Co3PdTe4 (P2/m)

Co3PdTe4 was built from Mn3PdTe4 (P2/m; itself made from MnTe by substitution) by replacing Mn by Co.

The geometry is from PBE (VASP, 500 eV cutoff) under symmetry constraints. Values from the machine-learned potential MACE-MPA-0 follow a separate relaxation.

Computing times, on virtual CPUs of a shared server
Method | k-points | One run
PBE (VASP) | 6×9×5 | 3.5 min on 2 CPUs
MACE-MPA-0 | n/a | under 1 s on 1 CPU
One run is the wall time to compute the 8-atom cell from scratch, at fixed geometry with those k-points, plus any analysis of its bands, orbitals and charges, which differs between methods.

The density of states is a broadened average over interpolated bands, and can be 20% or more from the value at the Fermi level itself. The properties listed below are for a state without spin. A further run found that under PBE a magnetic state lies lower, so the missing moment comes from the set-up and isn't that functional's prediction.

Monoclinic, P2/m (No. 10), with a = 5.417 Å, b = 3.970 Å, c = 6.984 Å, β = 91.4°
Co 1d (1/2, 0, 0), 1f (0, 1/2, 1/2), 1h (1/2, 1/2, 1/2)
Pd 1a (0, 0, 0)
Te 2n (0.722, 1/2, 0.179), 2m (0.253, 0, 0.344)

Property | PBE | MACE-MPA-0
Formation energy (eV/atom) | −0.102 | −0.132
Volume per atom (Å³) | 18.77 | 18.98
Bulk modulus (GPa) | n/a | 91
Density of states at E_F (states/eV per atom) | 0.94 | n/a

It has no band gap in PBE, and the states at the Fermi level are mainly Co d.

At 0 K, MACE-MPA-0 finds a vibration that is very soft or unstable.